Computed properties of AlRhPdZn (F-43m)

AlRhPdZn was built from MgRhPdZn (F-43m) by replacing Mg by Cd, then replacing Cd by Al.

We optimised the atoms and lattice with plane-wave r2SCAN in our DFT code, keeping the symmetry. We then ran RPA@r2SCAN (VASP) on the result. For comparison we relaxed it with the hybrid HSE06 (our DFT code) and PBEsol (our DFT code).

Computing times, on virtual CPUs of a shared AMD EPYC server
Method | k-points | One run
r2SCAN (our DFT code) | 10×10×10 | 24 s on 1 CPU
PBEsol (our DFT code) | 10×10×10 | 15 s on 1 CPU
SCAN+rVV10 (VASP) | 10×10×10 | not given
r2SCAN+rVV10 (our DFT code) | 10×10×10 | 14 s on 1 CPU
HSE06 (our DFT code) | 8×8×8 | 41 s on 2 CPUs
RPA@r2SCAN (VASP) | n/a | not given
One run is the wall time to compute the 4-atom cell from scratch, at fixed geometry with those k-points, plus any analysis of its bands, orbitals and charges, which differs between methods. The RPA's time for a cell covers about twenty starts of its program, on the primitive cell and several k-meshes, which count as one run.

The RPA's numerical error is about 5 meV per atom in a crystal with a clear gap and 15 in one without, or at times three times that, so it doesn't resolve smaller differences. The Fermi velocity is from interpolated bands, which at times puts it 10 to 20% too low. HSE06 tends to make a metal's bands too wide and its moments too large, so a GGA is often nearer to measurement. The density of states is a broadened average over interpolated bands, and can be 20% or more from the value at the Fermi level itself.

Property | Method and value
Formation energy (eV/atom) | r2SCAN gives −0.803, HSE06 gives −0.952, PBEsol gives −0.766, RPA@r2SCAN gives −0.791
Volume per atom (Å³) | r2SCAN gives 13.58, HSE06 gives 13.59, PBEsol gives 13.44
Bulk modulus (GPa) | HSE06 gives 182, PBEsol gives 189
Density of states at E_F (states/eV per atom) | r2SCAN gives 0.41, HSE06 gives 0.28, PBEsol gives 0.44
Highest phonon at Γ (cm⁻¹) | r2SCAN gives 282, HSE06 gives 276, PBEsol gives 285
Mean Fermi velocity (10⁵ m/s) | r2SCAN gives 5.6, HSE06 gives 7.2, PBEsol gives 5.4

It has no band gap in r2SCAN. It has none in HSE06 either.

At 0 K, r2SCAN finds no imaginary vibration at the zone centre.

The crystal is cubic (F-43m). Its primitive cell in POSCAR format:
AlRhPdZn
1.0
0 3.0058 3.0058
3.0058 0 3.0058
3.0058 3.0058 0
Al Zn Rh Pd
1 1 1 1
Direct
0 0 0
0.5 0.5 0.5
0.75 0.75 0.75
0.25 0.25 0.25